Relaxed structures: Ba3TcO6

Films of Ba3TcO6 with (010) faces were cut to different thicknesses. Each has the bulk's composition, and bare surfaces. Indices refer to the conventional cell of the ordered crystal (C2/m). The in-plane lattice was held at the bulk's, and all atoms relaxed.

Ba3TcO6 (C2/m), relaxed in PBEsol (VASP):
{"group": "C2/m", "cell": {"a": 10.317, "b": 5.993, "c": 6.263, "beta": 123.01}, "sites": [["Ba", "2a", 0, 0, 0], ["Ba", "4i", 0.2409, 0, 0.7243], ["O", "4i", 0.2048, 0.5, 0.7967], ["O", "8j", 0.0579, 0.2747, 0.3501], ["Tc", "2d", 0, 0.5, 0.5]]}

The (010) surface of Ba3TcO6 (C2/m), 6.0 Å film, relaxed in r2SCAN (VASP):
20
Lattice="8.7384 0.0349 0 -0.4416 6.297 0 0 0 18.6965" pbc="T T F"
O 8.341 1.73 7.022
O -0.044 4.602 7.022
Ba 4.148 3.166 7.361
O 1.728 2.841 8.037
Tc -0.221 3.148 8.016
O 6.569 3.49 8.037
Ba 1.952 0.059 8.202
Ba 6.345 6.273 8.202
O 4.495 1.353 9.031
O 3.802 4.978 9.031
O 8.392 1.847 9.665
O -0.095 4.485 9.665
Ba 2.197 3.107 10.495
Ba 6.1 3.225 10.495
Tc 4.369 0.017 10.681
O 2.421 0.325 10.66
O 5.876 6.007 10.66
Ba 0 0 11.336
O 4.546 1.471 11.675
O 3.751 4.861 11.675

The (010) surface of Ba3TcO6 (C2/m), 6.0 Å film, relaxed in PBEsol (VASP):
20
Lattice="8.6753 -0.0001 0 -0.4634 6.2461 0 0 0 18.6965" pbc="T T F"
O 8.247 1.676 7.035
O -0.036 4.57 7.035
Ba 4.106 3.123 7.383
Tc -0.232 3.123 8.038
O 1.707 2.788 8.051
O 6.505 3.458 8.051
Ba 1.941 0.049 8.211
Ba 6.271 6.197 8.211
O 4.474 1.322 9.024
O 3.737 4.924 9.024
O 8.307 1.801 9.672
O -0.095 4.445 9.672
Ba 2.165 3.074 10.486
Ba 6.047 3.172 10.486
O 2.399 0.335 10.646
O 5.813 5.911 10.646
Tc 4.338 0 10.659
Ba 0 0 11.313
O 4.534 1.447 11.662
O 3.678 4.799 11.662

The (010) surface of Ba3TcO6 (C2/m), 9.0 Å film, relaxed in r2SCAN (VASP):
30
Lattice="8.7384 0.0349 0 -0.4416 6.297 0 0 0 21.6928" pbc="T T F"
O 8.091 1.826 6.654
O 0.206 4.506 6.654
Tc -0.221 3.148 7.704
Ba 4.148 3.166 7.761
O 1.635 2.619 7.918
O 6.662 3.713 7.918
Ba 6.705 0.069 8.1
Ba 1.591 6.263 8.1
O 8.212 1.864 9.24
O 0.084 4.468 9.24
O 4.685 1.354 9.335
O 3.612 4.978 9.335
Ba 0 0 10.846
Tc 4.369 0.017 10.846
O 2.554 0.458 10.846
Ba 6.486 3.081 10.846
Ba 1.811 3.251 10.846
O 5.743 5.874 10.846
O 4.685 1.354 12.358
O 3.612 4.978 12.358
O 8.212 1.864 12.453
O 0.084 4.468 12.453
Ba 6.705 0.069 13.593
Ba 1.591 6.263 13.593
O 1.635 2.619 13.775
O 6.662 3.713 13.775
Ba 4.148 3.166 13.932
Tc -0.221 3.148 13.989
O 8.091 1.826 15.038
O 0.206 4.506 15.038

The (010) surface of Ba3TcO6 (C2/m), 9.0 Å film, relaxed in PBEsol (VASP):
30
Lattice="8.6753 -0.0001 0 -0.4634 6.2461 0 0 0 21.6928" pbc="T T F"
O 7.984 1.776 6.691
O 0.228 4.469 6.691
Tc -0.232 3.123 7.745
Ba 4.106 3.123 7.798
O 1.62 2.57 7.956
O 6.592 3.675 7.956
Ba 6.65 0.051 8.141
Ba 1.562 6.195 8.141
O 8.131 1.823 9.267
O 0.081 4.423 9.267
O 4.647 1.328 9.378
O 3.565 4.918 9.378
Ba 0 0 10.846
Tc 4.338 0 10.846
O 2.499 0.447 10.846
Ba 6.438 3.048 10.846
Ba 1.773 3.198 10.846
O 5.713 5.798 10.846
O 4.647 1.328 12.315
O 3.565 4.918 12.315
O 8.131 1.823 12.425
O 0.081 4.423 12.425
Ba 6.65 0.051 13.552
Ba 1.562 6.195 13.552
O 1.62 2.57 13.737
O 6.592 3.675 13.737
Tc -0.232 3.123 13.947
Ba 4.106 3.123 13.895
O 7.984 1.776 15.002
O 0.228 4.469 15.002

The (010) surface of Ba3TcO6 (C2/m), 12.0 Å film, relaxed in r2SCAN (VASP):
40
Lattice="8.7384 0.0349 0 -0.4416 6.297 0 0 0 24.689" pbc="T T F"
O 8.292 1.747 6.731
O 0.005 4.585 6.731
Ba 4.148 3.166 7.476
Tc -0.221 3.148 7.738
O 1.694 2.81 7.895
O 6.603 3.522 7.895
Ba 1.873 0.101 8.082
Ba 6.424 6.231 8.082
O 4.699 1.322 9.083
O 3.598 5.01 9.083
O 8.376 1.822 9.338
O -0.079 4.509 9.338
Tc 4.369 0.017 10.568
O 2.501 0.55 10.562
Ba 6.462 3.059 10.556
Ba 1.834 3.273 10.556
O 5.796 5.782 10.562
Ba 0 0 11.196
O 4.79 1.328 11.836
O 3.507 5.004 11.836
O 8.097 1.873 12.853
O 0.2 4.459 12.853
Ba 4.148 3.166 13.493
Ba 6.424 0.142 14.133
O 1.647 2.616 14.127
Tc -0.221 3.148 14.121
O 6.65 3.716 14.127
Ba 1.873 6.19 14.133
O 4.511 1.378 15.351
O 3.786 4.954 15.351
O 8.188 1.879 15.606
O 0.109 4.453 15.606
Ba 2.276 3.065 16.607
Ba 6.021 3.267 16.607
O 2.455 0.356 16.794
O 5.842 5.976 16.794
Tc 4.369 0.017 16.951
Ba 0 0 17.213
O 4.595 1.454 17.958
O 3.702 4.878 17.958

The (010) surface of Ba3TcO6 (C2/m), 12.0 Å film, relaxed in PBEsol (VASP):
40
Lattice="8.6753 -0.0001 0 -0.4634 6.2461 0 0 0 24.689" pbc="T T F"
O 8.196 1.698 6.782
O 0.016 4.548 6.782
Ba 4.106 3.123 7.566
Tc -0.232 3.123 7.803
O 1.666 2.764 7.971
O 6.546 3.482 7.971
Ba 1.86 0.085 8.143
Ba 6.352 6.16 8.143
O 4.694 1.297 9.131
O 3.518 4.949 9.131
O 8.292 1.769 9.382
O -0.08 4.477 9.382
Tc 4.338 0 10.598
O 2.484 0.564 10.595
Ba 6.424 2.996 10.615
Ba 1.788 3.25 10.615
O 5.728 5.682 10.595
Ba 0 0 11.215
O 4.779 1.291 11.887
O 3.433 4.955 11.887
O 8.003 1.832 12.802
O 0.209 4.414 12.802
Ba 4.106 3.123 13.474
Ba 6.357 0.127 14.074
O 1.622 2.559 14.094
Tc -0.232 3.123 14.091
O 6.59 3.687 14.094
Ba 1.855 6.119 14.074
O 4.49 1.354 15.307
O 3.722 4.892 15.307
O 8.088 1.826 15.558
O 0.124 4.42 15.558
Ba 2.246 3.038 16.546
Ba 5.966 3.208 16.546
O 2.44 0.359 16.718
O 5.772 5.887 16.718
Tc 4.338 0 16.886
Ba 0 0 17.123
O 4.586 1.425 17.907
O 3.626 4.821 17.907
